Relaxed structures: Po

In pure Po, a fraction x of the Po atoms was replaced by Se. Every composition used one cell of 4 atoms, and the atoms and the lattice relaxed.

Po (Pm-3m), relaxed in MS-B86bl (VASP):
{"group": "Pm-3m", "cell": {"a": 3.308}, "sites": [["Po", "1a", 0, 0, 0]]}

Po (Pm-3m), relaxed in HSE06 (our DFT code):
{"group": "Pm-3m", "cell": {"a": 3.307}, "sites": [["Po", "1a", 0, 0, 0]]}

Po (Pm-3m), relaxed in WC (SIESTA):
{"group": "Pm-3m", "cell": {"a": 3.316}, "sites": [["Po", "1a", 0, 0, 0]]}

Po3Se (Im-3m), relaxed in PBEsol (our DFT code):
{"group": "Im-3m", "cell": {"a": 6.372}, "sites": [["Po", "6b", 0, 0, 0.5], ["Se", "2a", 0, 0, 0]]}

Po3Se (Im-3m), relaxed in HSE06 (our DFT code):
{"group": "Im-3m", "cell": {"a": 6.39}, "sites": [["Po", "6b", 0, 0, 0.5], ["Se", "2a", 0, 0, 0]]}

Po3Se (Im-3m), relaxed in WC (SIESTA):
{"group": "Im-3m", "cell": {"a": 6.42}, "sites": [["Po", "6b", 0, 0, 0.5], ["Se", "2a", 0, 0, 0]]}

PoSe (P4/mmm), relaxed in r2SCAN (our DFT code):
{"group": "P4/mmm", "cell": {"a": 4.157, "c": 3.542}, "sites": [["Po", "1c", 0.5, 0.5, 0], ["Se", "1a", 0, 0, 0]]}

PoSe (P4/mmm), relaxed in PBEsol (our DFT code):
{"group": "P4/mmm", "cell": {"a": 4.152, "c": 3.394}, "sites": [["Po", "1c", 0.5, 0.5, 0], ["Se", "1a", 0, 0, 0]]}

PoSe (P4/mmm), relaxed in MS-B86bl (VASP):
{"group": "P4/mmm", "cell": {"a": 4.143, "c": 3.544}, "sites": [["Po", "1c", 0.5, 0.5, 0], ["Se", "1a", 0, 0, 0]]}

PoSe (P4/mmm), relaxed in HSE06 (our DFT code):
{"group": "P4/mmm", "cell": {"a": 4.108, "c": 3.591}, "sites": [["Po", "1c", 0.5, 0.5, 0], ["Se", "1a", 0, 0, 0]]}

PoSe (P4/mmm), relaxed in WC (SIESTA):
{"group": "P4/mmm", "cell": {"a": 4.248, "c": 3.301}, "sites": [["Po", "1c", 0.5, 0.5, 0], ["Se", "1a", 0, 0, 0]]}

PoSe3 (Im-3m), relaxed in PBEsol (our DFT code):
{"group": "Im-3m", "cell": {"a": 5.862}, "sites": [["Po", "2a", 0, 0, 0], ["Se", "6b", 0, 0, 0.5]]}

PoSe3 (Im-3m), relaxed in HSE06 (our DFT code):
{"group": "Im-3m", "cell": {"a": 5.874}, "sites": [["Po", "2a", 0, 0, 0], ["Se", "6b", 0, 0, 0.5]]}

PoSe3 (Im-3m), relaxed in WC (SIESTA):
{"group": "Im-3m", "cell": {"a": 5.934}, "sites": [["Po", "2a", 0, 0, 0], ["Se", "6b", 0, 0, 0.5]]}

Se (Pm-3m), relaxed in MS-B86bl (VASP):
{"group": "Pm-3m", "cell": {"a": 2.806}, "sites": [["Se", "1a", 0, 0, 0]]}

Se (Pm-3m), relaxed in WC (SIESTA):
{"group": "Pm-3m", "cell": {"a": 2.834}, "sites": [["Se", "1a", 0, 0, 0]]}
